Relaxed structures: GeO2

A uniaxial stress strained GeO2 along [100]. Positive strain is tensile. The atoms and the rest of the lattice relaxed, so that the only stress is the imposed one.

GeO2 (P42/mnm), -0.5% uniaxial strain along [100], relaxed in PBEsol (VASP):
{"group": "Pnnm", "cell": {"a": 4.404, "b": 4.437, "c": 2.889}, "sites": [["Ge", "2a", 0, 0, 0], ["O", "4g", 0.1956, 0.8078, 0.5]]}

GeO2 (P42/mnm), -0.5% uniaxial strain along [100], relaxed in r2SCAN (VASP):
{"group": "Pnnm", "cell": {"a": 4.392, "b": 4.425, "c": 2.878}, "sites": [["Ge", "2a", 0, 0, 0], ["O", "4g", 0.1958, 0.8073, 0.5]]}

GeO2 (P42/mnm), +0.5% uniaxial strain along [100], relaxed in PBEsol (VASP):
{"group": "Pnnm", "cell": {"a": 4.415, "b": 4.448, "c": 2.885}, "sites": [["Ge", "2a", 0, 0, 0], ["O", "4g", 0.1954, 0.808, 0.5]]}

GeO2 (P42/mnm), +0.5% uniaxial strain along [100], relaxed in r2SCAN (VASP):
{"group": "Pnnm", "cell": {"a": 4.404, "b": 4.436, "c": 2.873}, "sites": [["Ge", "2a", 0, 0, 0], ["O", "4g", 0.1956, 0.8075, 0.5]]}

GeO2 (P42/mnm), +1% uniaxial strain along [100], relaxed in PBEsol (VASP):
{"group": "Pnnm", "cell": {"a": 4.404, "b": 4.47, "c": 2.882}, "sites": [["Ge", "2a", 0, 0, 0], ["O", "4g", 0.1969, 0.8097, 0.5]]}

GeO2 (P42/mnm), +1% uniaxial strain along [100], relaxed in r2SCAN (VASP):
{"group": "Pnnm", "cell": {"a": 4.394, "b": 4.458, "c": 2.871}, "sites": [["Ge", "2a", 0, 0, 0], ["O", "4g", 0.1971, 0.8091, 0.5]]}

GeO2 (P42/mnm), +1% uniaxial strain along [100], other dimensions held, relaxed in PBEsol (VASP):
{"group": "Pnnm", "cell": {"a": 4.426, "b": 4.47, "c": 2.887}, "sites": [["Ge", "2a", 0, 0, 0], ["O", "4g", 0.1955, 0.8087, 0.5]]}

GeO2 (P42/mnm), +1% uniaxial strain along [100], other dimensions held, relaxed in r2SCAN (VASP):
{"group": "Pnnm", "cell": {"a": 4.414, "b": 4.458, "c": 2.876}, "sites": [["Ge", "2a", 0, 0, 0], ["O", "4g", 0.1958, 0.8083, 0.5]]}
